Hexagonal LuGa2 from first principles

LuGa2 was modelled from CeIn2 (Imma) by replacing Ce by Lu, then replacing In by Ga.

We optimised the atoms and lattice with plane-wave r2SCAN in our DFT code, keeping the symmetry. For comparison we relaxed it with the hybrid HSE06 (our DFT code), PBEsol (our DFT code) and the machine-learned potential PET-MAD-S 1.6.

Computing times, on virtual CPUs of a shared AMD EPYC server
Method | k-points | One run
r2SCAN (our DFT code) | 8×8×11 | 19 s on 1 CPU
r2SCAN (VASP) | 8×8×11 | not given
PBEsol (our DFT code) | 8×8×11 | 14 s on 1 CPU
r2SCAN+SOC (our DFT code) | 8×8×11 | 32 s on 1 CPU
mBEEF (VASP) | 8×8×11 | not given
HSE06 (our DFT code) | 7×7×9 | 27 s on 2 CPUs
PET-MAD-S 1.6 | n/a | under 1 s on 1 CPU
One run is the wall time to compute the 3-atom cell from scratch, at fixed geometry with those k-points, plus any analysis of its bands, orbitals and charges, which differs between methods.

A machine-learned potential finds that this structure, once disturbed, distorts and gains at least 34 meV per atom. The Fermi velocity is from interpolated bands, which at times puts it 10 to 20% too low. HSE06 tends to make a metal's bands too wide and its moments too large, so a GGA is often nearer to measurement. The density of states is a broadened average over interpolated bands, and can be 20% or more from the value at the Fermi level itself.

The crystal is hexagonal (P6/mmm). Its primitive cell in POSCAR format:
LuGa2
1.0
4.305 0 0
-2.1525 0 3.7282
0 -3.5115 0
Ga Lu
2 1
Direct
0.6667 0.3333 0
0.3333 0.6667 0
0 0 0.5

At 0 K, PBEsol finds no imaginary vibration at the zone centre, though PET-MAD-S 1.6 finds a vibration that is very soft or unstable.

Property | r2SCAN | HSE06 | PBEsol | PET-MAD-S 1.6
Formation energy (eV/atom) | −0.632 | −0.616 | −0.604 | −0.630
Volume per atom (Å³) | 18.79 | 19.11 | 18.35 | 19.13
Bulk modulus (GPa) | n/a | 83 | 86 | 83
Density of states at E_F (states/eV per atom) | 0.32 | 0.33 | 0.36 | n/a
Shear modulus (GPa) | n/a | 57 | 52 | 45
Debye temperature from elasticity (K) | n/a | 307 | 294 | 276
Highest phonon at Γ (cm⁻¹) | n/a | 234 | 243 | 260
Mean Fermi velocity (10⁵ m/s) | 7.9 | 7.8 | 7.0 | n/a

It has no band gap in r2SCAN, and the states at the Fermi level are mainly Lu d and Ga p. It has none in HSE06 either.